Crystal record: InLuZn (P-62m)

InLuZn was built from MgLaZn (P-62m) by replacing La by Lu, then replacing Mg by In.

The geometry is from PBEsol (our DFT code, 420 eV cutoff) under symmetry constraints. Values from the hybrid HSE06 (our DFT code) and the machine-learned potential SevenNet-l3i5 follow a separate relaxation.

Computing times, on virtual CPUs of a shared AMD EPYC server
Method | k-points | One run
PBEsol (our DFT code) | 5×5×7 | 36 s on 1 CPU
rMS-RPBEl (VASP) | 5×5×7 | not given
r2SCAN (our DFT code) | 5×5×7 | 43 s on 1 CPU
HISS (our DFT code) | 5×5×7 | 91 s on 6 CPUs
HSE06 (our DFT code) | 5×5×7 | 93 s on 6 CPUs
SevenNet-l3i5 | n/a | 1.1 s on 1 CPU
One run is the wall time to compute the 9-atom cell from scratch, at fixed geometry with those k-points, plus any analysis of its bands, orbitals and charges, which differs between methods.

HSE06 tends to make a metal's bands too wide and its moments too large, so a GGA is often nearer to measurement. The density of states is a broadened average over interpolated bands, and can be 20% or more from the value at the Fermi level itself.

data_InLuZn
_symmetry_space_group_name_H-M 'P-62m'
_symmetry_Int_Tables_number 189
_cell_length_a 7.073
_cell_length_b 7.073
_cell_length_c 4.26
_cell_angle_alpha 90
_cell_angle_beta 90
_cell_angle_gamma 120
loop_
_atom_site_label
_atom_site_fract_x
_atom_site_fract_y
_atom_site_fract_z
In1 0 0.2549 0.5
Zn1 0 0 0
Zn2 0.3333 0.6667 0.5
Lu1 0 0.5808 0

Formation energy (eV/atom): PBEsol gives −0.395, HSE06 gives −0.438, SevenNet-l3i5 gives −0.400
Volume per atom (Å³): PBEsol gives 20.51, HSE06 gives 21.62, SevenNet-l3i5 gives 21.66
Bulk modulus (GPa): PBEsol gives 79, SevenNet-l3i5 gives 66
Density of states at E_F (states/eV per atom): PBEsol gives 0.37, HSE06 gives 0.24
Shear modulus (GPa): PBEsol gives 50, SevenNet-l3i5 gives 18

It has no band gap in PBEsol. It has none in HISS or HSE06 either. With 7×7×10 k-points in place of 5×5×7, PBEsol gives a density of states at E_F of 0.32 states/eV per atom.

At 0 K, PBEsol finds no imaginary vibration at the zone centre, though local-orbital rev-vdW-DF2 in the program CP2K finds it unstable, with imaginary vibration at the zone centre (down to 67i cm⁻¹).